MgY2CrB (P4/mmm)

MgY2CrB was modelled from MgY2CrC (P4/mmm) by replacing C by B.

How was it computed?
Structure relaxed by r2SCAN in our DFT code. Relaxed separately: the hybrid HSE06 (our DFT code) and PBEsol (our DFT code).

Computing times, on virtual CPUs of a shared AMD EPYC server
Method | k-points | One run
r2SCAN (our DFT code) | 8×8×10 | 83 s on 1 CPU
PBEsol (our DFT code) | 8×8×10 | 58 s on 1 CPU
MS1 (VASP) | 8×8×10 | not given
TPSS (VASP) | 8×8×10 | not given
HSE06 (our DFT code) | 7×7×8 | 72 s on 8 CPUs
PBEsol+DMFT (w2dynamics) | 8×8×8 | not given
One run is the wall time to compute the 5-atom cell from scratch, at fixed geometry with those k-points, plus any analysis of its bands, orbitals and charges, which differs between methods. DMFT's k-points and times are for primitive cells, which can have fewer atoms, and one run covers its bands and all the iterations of its loop.

r2SCAN tends to overstate a metal's moments. HSE06 tends to make a metal's bands too wide and its moments too large, so a GGA is often nearer to measurement. The density of states is a broadened average over interpolated bands, and can be 20% or more from the value at the Fermi level itself. Bulk MgY2CrB was computed with parallel spins. At its relaxed geometry under PBEsol, the lower of two antiparallel starts ends about 30 meV per magnetic atom higher, and no other order was tried. That test may not hold for r2SCAN, which finds much larger moments.

Where are the atoms?
The crystal is tetragonal (P4/mmm). Its primitive cell in POSCAR format:
MgY2CrB
1.0
5.2012 0 0
0 5.2012 0
0 0 4.1317
B Mg Cr Y
1 1 1 2
Direct
0.5 0.5 0.5
0 0 0
0.5 0.5 0
0 0.5 0.5
0.5 0 0.5

What is known of its stability?
At 0 K, PBEsol finds no imaginary vibration at the zone centre, though the machine-learned potential MACE-MPA-0 finds it unstable, with imaginary vibration in a supercell of 80 atoms (down to 25i cm⁻¹).

What does the calculation predict?
Property | r2SCAN | HSE06 | PBEsol
Formation energy (eV/atom) | −0.063 | −0.058 | 0.072
Spin moment per atom (μB) | 0.55 | 0.59 | 0.44
Volume per atom (Å³) | 22.35 | 22.71 | 21.07
Bulk modulus (GPa) | 64 | 64 | 69
Density of states at E_F (states/eV per atom) | 0.88 | 0.64 | 0.84
Shear modulus (GPa) | 39 | 36 | 42

It has no band gap in r2SCAN. It has none in HSE06 either. Local-orbital LDA in the program CP2K disagrees on the density of states at E_F, giving 1.57 states/eV per atom. Dynamical mean-field theory (PBEsol+DMFT in w2dynamics; U = 4.5 eV and J = 0.7 eV on Cr d) describes the paramagnet at 600 K. Such results depend on U and J. The paramagnet is a bad metal, in which d electrons of Cr scatter too strongly to form quasiparticles, so it has no mass enhancement. It has unscreened d moments of up to 3.1 μB.